Relaxed structures: SrLa5Au6

Films of SrLa5Au6 were cut with (010) or (100) faces. Each has the bulk's composition, and bare surfaces. Indices refer to the conventional cell of the ordered crystal (Cmmm). On the cubic axes of the simpler crystal in which Sr and La aren't told apart, (010) is of the type {110} and (100) is of the type {110}. The in-plane lattice was held at the bulk's, and all atoms relaxed.

SrLa5Au6 (Cmmm), relaxed in PBEsol:
{"group": "Cmmm", "cell": {"a": 5.251, "b": 15.842, "c": 7.465}, "sites": [["Au", "4l", 0, 0.5, 0.265], ["Au", "8n", 0, 0.1744, 0.2502], ["La", "2d", 0, 0, 0.5], ["La", "4i", 0, 0.3386, 0], ["La", "4j", 0, 0.3347, 0.5], ["Sr", "2a", 0, 0, 0]]}

The (010) surface of SrLa5Au6 (Cmmm), 7.9 Å film, relaxed in r2SCAN:
12
Lattice="7.5644 0 0 0 5.3281 0 0 0 18.5359" pbc="T T F"
La 3.782 0 6.543
La 0 0 6.765
Au 1.936 2.664 6.783
Au 5.629 2.664 6.783
Au 2.107 0 9.268
Au 5.458 0 9.268
Sr 0 2.664 9.268
La 3.782 2.664 9.268
La 0 0 11.77
Au 1.936 2.664 11.753
Au 5.629 2.664 11.753
La 3.782 0 11.993

The (010) surface of SrLa5Au6 (Cmmm), 7.9 Å film, relaxed in PBEsol:
12
Lattice="7.4649 0 0 0 5.2509 0 0 0 18.5359" pbc="T T F"
La 3.732 0 6.555
La 0 0 6.803
Au 1.921 2.625 6.812
Au 5.544 2.625 6.812
Au 2.087 0 9.268
Au 5.378 0 9.268
Sr 0 2.625 9.268
La 3.732 2.625 9.268
La 0 0 11.733
Au 1.921 2.625 11.724
Au 5.544 2.625 11.724
La 3.732 0 11.981

The (100) surface of SrLa5Au6 (Cmmm), 7.9 Å film, relaxed in r2SCAN:
36
Lattice="16.0552 0 0 0 7.5644 0 0 0 18.2665" pbc="T T F"
Sr 8.028 0 6.09
La 2.653 3.782 6.415
La 13.402 3.782 6.415
La 8.028 3.782 6.476
Au 0 1.924 6.649
Au 0 5.641 6.649
La 2.736 0 6.689
La 13.319 0 6.689
Au 5.316 1.935 6.706
Au 10.739 1.935 6.706
Au 5.316 5.629 6.706
Au 10.739 5.629 6.706
Sr 0 0 9.133
La 5.677 0 9.133
La 10.379 0 9.133
Au 2.718 2.087 9.133
Au 13.337 2.087 9.133
Au 8.028 2.171 9.133
La 0 3.782 9.133
La 5.315 3.782 9.133
La 10.741 3.782 9.133
Au 8.028 5.393 9.133
Au 2.718 5.478 9.133
Au 13.337 5.478 9.133
La 2.736 0 11.578
La 13.319 0 11.578
Au 0 1.924 11.618
Au 5.316 1.935 11.56
Au 10.739 1.935 11.56
Au 0 5.641 11.618
Au 5.316 5.629 11.56
Au 10.739 5.629 11.56
La 8.028 3.782 11.79
La 2.653 3.782 11.852
La 13.402 3.782 11.852
Sr 8.028 0 12.177

The (100) surface of SrLa5Au6 (Cmmm), 7.9 Å film, relaxed in PBEsol:
36
Lattice="15.8422 0 0 0 7.4649 0 0 0 18.2665" pbc="T T F"
Sr 7.921 0 6.116
La 2.616 3.732 6.432
La 13.227 3.732 6.432
La 7.921 3.732 6.495
La 2.695 0 6.733
La 13.148 0 6.733
Au 0 1.905 6.683
Au 5.245 1.92 6.739
Au 10.597 1.92 6.739
Au 5.245 5.545 6.739
Au 10.597 5.545 6.739
Au 0 5.56 6.683
Sr 0 0 9.133
La 5.602 0 9.133
La 10.24 0 9.133
Au 2.68 2.074 9.133
Au 7.921 2.144 9.133
Au 13.163 2.074 9.133
La 0 3.732 9.133
La 5.25 3.732 9.133
La 10.592 3.732 9.133
Au 7.921 5.321 9.133
Au 2.68 5.391 9.133
Au 13.163 5.391 9.133
La 2.695 0 11.533
La 13.148 0 11.533
Au 5.245 1.92 11.527
Au 10.597 1.92 11.527
Au 5.245 5.545 11.527
Au 10.597 5.545 11.527
Au 0 1.905 11.584
Au 0 5.56 11.584
La 2.616 3.732 11.834
La 7.921 3.732 11.772
La 13.227 3.732 11.834
Sr 7.921 0 12.151
